Relaxed structures: Al

Films of Al with (10-10) faces were cut to different thicknesses. Each has the bulk's composition, and bare surfaces. The in-plane lattice was held at the bulk's, and all atoms relaxed.

The (10-10) surface of Al (P63/mmc), 4.9 Å film, relaxed in PBE (Quantum ESPRESSO):
8
Lattice="2.8481 0 0 0 9.397 0 0 0 17.1171" pbc="T T F"
Al 0 2.349 6.966
Al 1.424 0.02 7.328
Al 1.424 4.678 7.328
Al 0 7.048 7.667
Al 1.424 2.349 9.45
Al 0 4.719 9.789
Al 0 9.377 9.789
Al 1.424 7.048 10.151

The (10-10) surface of Al (P63/mmc), 7.4 Å film, relaxed in PBE (Quantum ESPRESSO):
12
Lattice="2.8481 0 0 0 9.397 0 0 0 19.5874" pbc="T T F"
Al 0 2.349 6.515
Al 1.424 0.032 7.353
Al 1.424 4.666 7.353
Al 0 7.048 8.051
Al 1.424 2.349 9.037
Al 0 0 9.794
Al 0 4.699 9.794
Al 1.424 7.048 10.551
Al 0 2.349 11.537
Al 1.424 4.731 12.234
Al 1.424 9.365 12.234
Al 0 7.048 13.073

The (10-10) surface of Al (P63/mmc), 9.9 Å film, relaxed in PBE (Quantum ESPRESSO):
16
Lattice="2.8481 0 0 0 9.397 0 0 0 22.0577" pbc="T T F"
Al 0 2.349 6.575
Al 1.424 0 7.33
Al 1.424 4.699 7.33
Al 0 7.048 8
Al 1.424 2.349 9.012
Al 0 4.712 9.798
Al 0 9.384 9.798
Al 1.424 7.048 10.583
Al 0 2.349 11.475
Al 1.424 0.013 12.26
Al 1.424 4.685 12.26
Al 0 7.048 13.046
Al 1.424 2.349 14.058
Al 0 0 14.727
Al 0 4.698 14.727
Al 1.424 7.048 15.482

The (10-10) surface of Al (P63/mmc), 12.4 Å film, relaxed in PBE (Quantum ESPRESSO):
20
Lattice="2.8481 0 0 0 9.397 0 0 0 24.528" pbc="T T F"
Al 0 2.349 6.62
Al 1.424 0.019 7.354
Al 1.424 4.68 7.354
Al 0 7.048 7.989
Al 1.424 2.349 9.047
Al 0 4.717 9.803
Al 0 9.378 9.803
Al 1.424 7.048 10.539
Al 0 2.349 11.446
Al 1.424 0 12.264
Al 1.424 4.699 12.264
Al 0 7.048 13.082
Al 1.424 2.349 13.989
Al 0 0.019 14.725
Al 0 4.68 14.725
Al 1.424 7.048 15.481
Al 0 2.349 16.539
Al 1.424 4.717 17.174
Al 1.424 9.378 17.174
Al 0 7.048 17.908
